Crystal record: Cd2Zn3Se3TeS (Cm)

This crystal was modelled from Mg2Zn3Se3Te2 (Cm; itself made from ZnSe by substitution) by replacing 50% of the Te by S in an ordered pattern, then replacing Mg by Cd.

The geometry is from HSE06 (our DFT code, 420 eV cutoff) under symmetry constraints. Values from r2SCAN (our DFT code) follow a separate relaxation.

Computing times, on virtual CPUs of a shared AMD EPYC server
Method | k-points | One run
HSE06 (our DFT code) | 7×7×7 | 78 s on 16 CPUs
HSE06 (VASP) | 4×4×4 | not given
r2SCAN (our DFT code) | 7×7×7 | 3.4 min on 2 CPUs
OFR2 (VASP) | 7×7×7 | not given
GLLB-SC (GPAW) | 7×7×7 | not given
ωB97X (VASP) | 4×4×4 | not given
One run is the wall time to compute the 10-atom cell from scratch, at fixed geometry with those k-points, plus any analysis of its bands, orbitals and charges, which differs between methods. Semilocal runs correct the energies, forces and stresses of HSE06 (VASP) for a coarse k-mesh, and a single run's time leaves them out.

Spin-orbit coupling is left out of the properties listed below, though the crystal holds Te. The formation energy's elemental references include the S8 molecule.

Property | HSE06 | r2SCAN
Band gap (eV) | 1.39 | 0.97
Formation energy (eV/atom) | −0.768 | −0.753
Volume per atom (Å³) | 25.67 | 25.33

In HSE06 the gap is nearly direct; the valence edge is mainly Te p; the conduction edge is mainly Zn s, Se s and Cd s. ωB97X typically makes a semiconductor's gap 4.2 eV too wide. The hybrid ωB97X in the program VASP disagrees on the band gap, giving 5.85 eV. Local-orbital PBEsol in the program CP2K disagrees on the band gap, giving 0.30 eV.

At 0 K, PBEsol in our DFT code finds no imaginary vibration at the zone centre.

The crystal is monoclinic (Cm). Its primitive cell in JSON:
{"lattice_angstrom": [[0.0, -4.1511, 0.0], [-6.9772, 2.0755, 0.0328], [-1.8603, 2.0755, -8.8537]], "species": ["Cd", "Cd", "Zn", "Zn", "Zn", "Se", "Se", "Se", "S", "Te"], "fractional": [[0.7848, 0.3797, 0.1898], [0.1933, 0.6047, 0.782], [0.0013, 0.9902, 0.0123], [0.6099, 0.8344, 0.3854], [0.4041, 0.1855, 0.6227], [0.203, 0.8763, 0.5298], [0.9964, 0.2264, 0.7663], [0.8051, 0.6629, 0.9473], [0.5866, 0.0322, 0.141], [0.4155, 0.4577, 0.3733]]}